Relaxed structures: AlCu

Films of AlCu with (10-10) faces were cut to different thicknesses. Each has the bulk's composition, and bare surfaces. Indices refer to the conventional cell of the ordered crystal (R-3m). On the cubic axes of the simpler crystal in which Al and Cu aren't told apart, (10-10) is of the type {211}. The in-plane lattice was held at the bulk's, and all atoms relaxed.

The (10-10) surface of AlCu (R-3m), 4.0 Å film, relaxed in PBE (VASP):
10
Lattice="2.7819 0 0 0 12.3634 0 0 0 16.2149" pbc="T T F"
Al 0 10.695 6.775
Al 1.391 2.22 6.863
Cu 1.391 8.633 6.983
Cu 0 4.29 7.201
Cu 1.391 0 8.107
Al 1.391 6.182 8.107
Cu 0 8.073 9.014
Cu 1.391 3.73 9.232
Al 0 1.668 9.44
Al 1.391 10.144 9.352

The (10-10) surface of AlCu (R-3m), 4.8 Å film, relaxed in PBE (VASP):
12
Lattice="2.7819 0 0 0 12.3634 0 0 0 17.0187" pbc="T T F"
Cu 1.391 8.905 6.464
Al 1.391 6.46 7.017
Cu 0 4.392 7.348
Al 0 10.797 7.259
Al 1.391 2.32 7.449
Cu 0 8.156 8.463
Cu 1.391 0.086 8.555
Al 0 5.923 9.57
Cu 1.391 3.85 9.671
Al 1.391 9.809 9.76
Al 0 1.782 10.002
Cu 0 11.701 10.555

The (10-10) surface of AlCu (R-3m), 5.6 Å film, relaxed in PBE (VASP):
14
Lattice="2.7819 0 0 0 12.3634 0 0 0 17.8224" pbc="T T F"
Al 1.391 2.214 6.517
Cu 1.391 8.538 6.852
Al 0 10.556 7.189
Cu 0 4.19 7.433
Al 1.391 6.227 8.031
Cu 1.391 0.084 8.101
Al 0 2.061 8.911
Cu 0 8.242 8.911
Cu 1.391 4.037 9.722
Al 1.391 10.258 9.792
Cu 0 12.294 10.389
Al 0 5.929 10.634
Cu 1.391 7.946 10.971
Al 1.391 1.908 11.306

The (10-10) surface of AlCu (R-3m), 6.4 Å film, relaxed in PBE (VASP):
16
Lattice="2.7819 0 0 0 12.3634 0 0 0 18.6261" pbc="T T F"
Al 1.391 2.359 6.803
Al 0 10.905 6.87
Cu 1.391 8.87 7.149
Cu 0 4.364 7.338
Al 1.391 6.369 7.962
Cu 1.391 0.21 8.17
Cu 0 8.177 9.124
Al 0 2.065 9.222
Al 1.391 10.298 9.404
Cu 1.391 4.187 9.502
Cu 0 12.153 10.456
Al 0 5.994 10.665
Cu 1.391 8 11.288
Cu 0 3.493 11.477
Al 1.391 1.458 11.756
Al 0 10.004 11.823
